Relaxed structures: ZrTi4N5

Films of ZrTi4N5 with (110) faces were cut to different thicknesses. Each has the bulk's composition, and bare surfaces. Indices refer to the conventional cell of the ordered crystal (I4/mmm). On the cubic axes of the simpler crystal in which Ti and Zr aren't told apart, (110) is of the type {100}. The in-plane lattice was held at the bulk's, and all atoms relaxed.

The (110) surface of ZrTi4N5 (I4/mmm), 4.3 Å film, relaxed in LDA (Quantum ESPRESSO):
20
Lattice="4.2703 0 0 -2.1351 10.618 0 0 0 15.137" pbc="T T F"
N 0 0 6.525
Zr 2.135 0 6.467
N 2.135 2.212 6.483
N 0 4.262 6.508
N 2.135 6.355 6.508
N 0 8.406 6.483
Ti 0 2.221 6.626
Ti 2.135 4.28 6.615
Ti 0 6.338 6.615
Ti 2.135 8.397 6.626
Ti 2.135 2.221 8.511
Ti 0 4.28 8.522
Ti 2.135 6.338 8.522
Ti 0 8.397 8.511
N 2.135 0 8.612
N 2.135 4.262 8.629
N 0 6.355 8.629
Zr 0 0 8.67
N 0 2.212 8.654
N 2.135 8.406 8.654

The (110) surface of ZrTi4N5 (I4/mmm), 6.4 Å film, relaxed in LDA (Quantum ESPRESSO):
30
Lattice="4.2703 0 0 -2.1351 10.618 0 0 0 17.274" pbc="T T F"
N 0 0 6.34
Zr 2.135 0 6.497
N 2.135 2.225 6.464
N 0 4.269 6.493
N 2.135 6.349 6.493
N 0 8.393 6.464
Ti 0 2.236 6.668
Ti 2.135 4.278 6.685
Ti 0 6.34 6.685
Ti 2.135 8.382 6.668
Zr 0 0 8.637
N 2.135 0 8.637
N 0 2.203 8.637
Ti 2.135 2.164 8.637
Ti 0 4.264 8.637
N 2.135 4.263 8.637
N 0 6.355 8.637
Ti 2.135 6.354 8.637
N 2.135 8.415 8.637
Ti 0 8.454 8.637
Ti 0 2.236 10.606
Ti 2.135 4.278 10.589
Ti 0 6.34 10.589
Ti 2.135 8.382 10.606
Zr 2.135 0 10.777
N 2.135 2.225 10.81
N 0 4.269 10.78
N 2.135 6.349 10.78
N 0 8.393 10.81
N 0 0 10.934

The (110) surface of ZrTi4N5 (I4/mmm), 8.5 Å film, relaxed in LDA (Quantum ESPRESSO):
40
Lattice="4.2703 0 0 -2.1351 10.618 0 0 0 19.411" pbc="T T F"
N 0 0 6.339
Zr 2.135 0 6.449
N 2.135 2.221 6.514
N 0 4.274 6.546
N 2.135 6.344 6.546
N 0 8.397 6.514
Ti 0 2.246 6.672
Ti 2.135 4.287 6.708
Ti 0 6.331 6.708
Ti 2.135 8.372 6.672
N 2.135 0 8.53
Zr 0 0 8.634
N 0 2.203 8.628
N 2.135 4.265 8.64
N 0 6.353 8.64
N 2.135 8.415 8.628
Ti 2.135 2.184 8.704
Ti 0 4.255 8.703
Ti 2.135 6.363 8.703
Ti 0 8.434 8.704
Ti 0 2.184 10.707
Ti 2.135 4.255 10.708
Ti 0 6.363 10.708
Ti 2.135 8.434 10.707
Zr 2.135 0 10.777
N 2.135 2.203 10.783
N 0 4.265 10.771
N 2.135 6.353 10.771
N 0 8.415 10.783
N 0 0 10.881
Ti 2.135 2.246 12.739
Ti 0 4.287 12.703
Ti 2.135 6.331 12.703
Ti 0 8.372 12.739
N 0 2.221 12.897
N 2.135 4.274 12.865
N 0 6.344 12.865
N 2.135 8.397 12.897
Zr 0 0 12.962
N 2.135 0 13.072
